Relaxed structures: Ca3Au2AgIn3

Films of Ca3Au2AgIn3 with (10-10) faces were cut to different thicknesses. Each has the bulk's composition, and bare surfaces. Indices refer to the conventional cell of the ordered crystal (P-62m). The in-plane lattice was held at the bulk's, and all atoms relaxed.

The (10-10) surface of Ca3Au2AgIn3 (P-62m), 6.8 Å film, relaxed in r2SCAN:
9
Lattice="7.9741 0 0 0 3.8736 0 0 0 18.5284" pbc="T T F"
Ca 5.661 0 6.617
Au 0.056 1.937 7.161
In 2.917 1.937 7.271
Ca 0.796 0 9.264
Ag 3.876 0 9.264
In 5.97 1.937 9.264
In 2.917 1.937 11.257
Au 0.056 1.937 11.367
Ca 5.661 0 11.911

The (10-10) surface of Ca3Au2AgIn3 (P-62m), 6.8 Å film, relaxed in PBEsol:
9
Lattice="7.8948 0 0 0 3.8375 0 0 0 18.5284" pbc="T T F"
Ca 5.612 0 6.638
Au 0.051 1.919 7.175
In 2.886 1.919 7.293
Ca 0.779 0 9.264
Ag 3.842 0 9.264
In 5.913 1.919 9.264
In 2.886 1.919 11.235
Au 0.051 1.919 11.353
Ca 5.612 0 11.89

The (10-10) surface of Ca3Au2AgIn3 (P-62m), 13.7 Å film, relaxed in r2SCAN:
18
Lattice="7.9741 0 0 0 3.8736 0 0 0 25.3654" pbc="T T F"
Ca 5.7 0 6.586
In 2.962 1.937 7.136
Au 0.105 1.937 7.154
Ag 3.921 0 9.208
Ca 0.77 0 9.289
In 6.017 1.937 9.307
In 2.917 1.937 11.043
Au 7.94 1.937 11.521
Ca 5.552 0 12.046
Ca 1.564 0 13.32
Au 3.953 1.937 13.845
In 6.904 1.937 14.322
Ca 4.758 0 16.076
In 2.03 1.937 16.058
Ag 7.909 0 16.158
Au 4.092 1.937 18.212
In 6.949 1.937 18.229
Ca 1.713 0 18.779

The (10-10) surface of Ca3Au2AgIn3 (P-62m), 13.7 Å film, relaxed in PBEsol:
18
Lattice="7.8948 0 0 0 3.8375 0 0 0 25.3654" pbc="T T F"
Ca 5.652 0 6.632
Au 0.09 1.919 7.2
In 2.921 1.919 7.212
Ag 3.887 0 9.234
Ca 0.76 0 9.324
In 5.964 1.919 9.332
In 2.888 1.919 11.058
Au 7.865 1.919 11.539
Ca 5.5 0 12.043
Ca 1.552 0 13.322
Au 3.917 1.919 13.826
In 6.835 1.919 14.307
Ca 4.707 0 16.041
In 2.016 1.919 16.033
Ag 7.835 0 16.132
Au 4.038 1.919 18.166
In 6.869 1.919 18.153
Ca 1.705 0 18.734

The (10-10) surface of Ca3Au2AgIn3 (P-62m), 20.5 Å film, relaxed in r2SCAN:
27
Lattice="7.9741 0 0 0 3.8736 0 0 0 32.2024" pbc="T T F"
Ca 5.715 0 6.547
Au 0.109 1.937 7.108
In 2.965 1.937 7.124
Ca 0.784 0 9.246
Ag 3.944 0 9.176
In 6.044 1.937 9.271
In 2.921 1.937 11.009
Au 7.957 1.937 11.495
Ca 5.565 0 12.008
Ca 1.583 0 13.308
Au 3.961 1.937 13.815
In 6.903 1.937 14.267
Ca 4.728 0 16.101
Ag 7.938 0 16.101
In 2.071 1.937 16.101
In 6.903 1.937 17.936
Au 3.961 1.937 18.388
Ca 1.583 0 18.894
Ca 5.565 0 20.194
Au 7.957 1.937 20.707
In 2.921 1.937 21.193
In 6.044 1.937 22.931
Ca 0.784 0 22.957
Ag 3.944 0 23.026
Au 0.109 1.937 25.095
In 2.965 1.937 25.079
Ca 5.715 0 25.655

The (10-10) surface of Ca3Au2AgIn3 (P-62m), 20.5 Å film, relaxed in PBEsol:
27
Lattice="7.8948 0 0 0 3.8375 0 0 0 32.2024" pbc="T T F"
Ca 5.669 0 6.632
Au 0.101 1.919 7.19
In 2.929 1.919 7.232
Ag 3.908 0 9.239
Ca 0.772 0 9.316
In 5.988 1.919 9.331
In 2.89 1.919 11.06
Au 7.879 1.919 11.545
Ca 5.511 0 12.042
Ca 1.567 0 13.34
Au 3.923 1.919 13.834
In 6.83 1.919 14.286
Ca 4.68 0 16.101
Ag 7.859 0 16.101
In 2.052 1.919 16.101
In 6.83 1.919 17.916
Au 3.923 1.919 18.369
Ca 1.567 0 18.862
Ca 5.511 0 20.16
Au 7.879 1.919 20.657
In 2.89 1.919 21.142
Ca 0.772 0 22.886
In 5.988 1.919 22.871
Ag 3.908 0 22.963
Au 0.101 1.919 25.013
In 2.929 1.919 24.971
Ca 5.669 0 25.57
